Relaxed structures: InGaAl4N6

Biaxial strain was applied to InGaAl4N6 in the (010) plane. Positive strain is tensile. Indices refer to the conventional cell of the ordered crystal (Cm). The atoms and the rest of the lattice relaxed, so that the only stress is the imposed one.

InGaAl4N6 (Cm), -1% biaxial strain in the (010) plane, relaxed in PBE (VASP):
{"group": "Cm", "cell": {"a": 11.715, "b": 3.227, "c": 7.537, "beta": 104.7}, "sites": [["Al", "2a", 0.0534, 0, 0.6127], ["Al", "2a", 0.109, 0, 0.2165], ["Al", "2a", 0.2205, 0.5, 0.9502], ["Al", "2a", 0.4478, 0, 0.8947], ["Ga", "2a", 0.3931, 0, 0.2684], ["In", "2a", 0.2767, 0.5, 0.5578], ["N", "2a", 0.0228, 0.5, 0.145], ["N", "2a", 0.0701, 0.5, 0.762], ["N", "2a", 0.1628, 0, 0.4714], ["N", "2a", 0.2339, 0, 0.0927], ["N", "2a", 0.3561, 0.5, 0.8476], ["N", "2a", 0.4138, 0.5, 0.4208]]}

InGaAl4N6 (Cm), -2% biaxial strain in the (010) plane, relaxed in PBE (VASP):
{"group": "Cm", "cell": {"a": 11.597, "b": 3.251, "c": 7.461, "beta": 104.7}, "sites": [["Al", "2a", 0.0531, 0, 0.6135], ["Al", "2a", 0.1086, 0, 0.2162], ["Al", "2a", 0.2203, 0.5, 0.9508], ["Al", "2a", 0.4474, 0, 0.8946], ["Ga", "2a", 0.3931, 0, 0.2687], ["In", "2a", 0.276, 0.5, 0.5578], ["N", "2a", 0.024, 0.5, 0.146], ["N", "2a", 0.0698, 0.5, 0.7607], ["N", "2a", 0.1636, 0, 0.4724], ["N", "2a", 0.2337, 0, 0.0911], ["N", "2a", 0.3571, 0.5, 0.8489], ["N", "2a", 0.4135, 0.5, 0.4191]]}

InGaAl4N6 (Cm), -3% biaxial strain in the (010) plane, relaxed in PBE (VASP):
{"group": "Cm", "cell": {"a": 11.478, "b": 3.278, "c": 7.385, "beta": 104.7}, "sites": [["Al", "2a", 0.0528, 0, 0.6143], ["Al", "2a", 0.1081, 0, 0.216], ["Al", "2a", 0.22, 0.5, 0.9515], ["Al", "2a", 0.447, 0, 0.8946], ["Ga", "2a", 0.393, 0, 0.2692], ["In", "2a", 0.2753, 0.5, 0.5577], ["N", "2a", 0.0252, 0.5, 0.1471], ["N", "2a", 0.0694, 0.5, 0.7592], ["N", "2a", 0.1646, 0, 0.4735], ["N", "2a", 0.2334, 0, 0.0893], ["N", "2a", 0.3582, 0.5, 0.8504], ["N", "2a", 0.4132, 0.5, 0.4173]]}

InGaAl4N6 (Cm), -3% biaxial strain in the (010) plane, other dimensions held, relaxed in PBE (VASP):
{"group": "Cm", "cell": {"a": 11.478, "b": 3.206, "c": 7.385, "beta": 104.7}, "sites": [["Al", "2a", 0.053, 0, 0.6139], ["Al", "2a", 0.1087, 0, 0.2162], ["Al", "2a", 0.2199, 0.5, 0.9508], ["Al", "2a", 0.4473, 0, 0.8944], ["Ga", "2a", 0.3931, 0, 0.2681], ["In", "2a", 0.2766, 0.5, 0.5582], ["N", "2a", 0.0241, 0.5, 0.1457], ["N", "2a", 0.0697, 0.5, 0.7609], ["N", "2a", 0.1633, 0, 0.4724], ["N", "2a", 0.2338, 0, 0.0914], ["N", "2a", 0.3568, 0.5, 0.8494], ["N", "2a", 0.4137, 0.5, 0.4189]]}
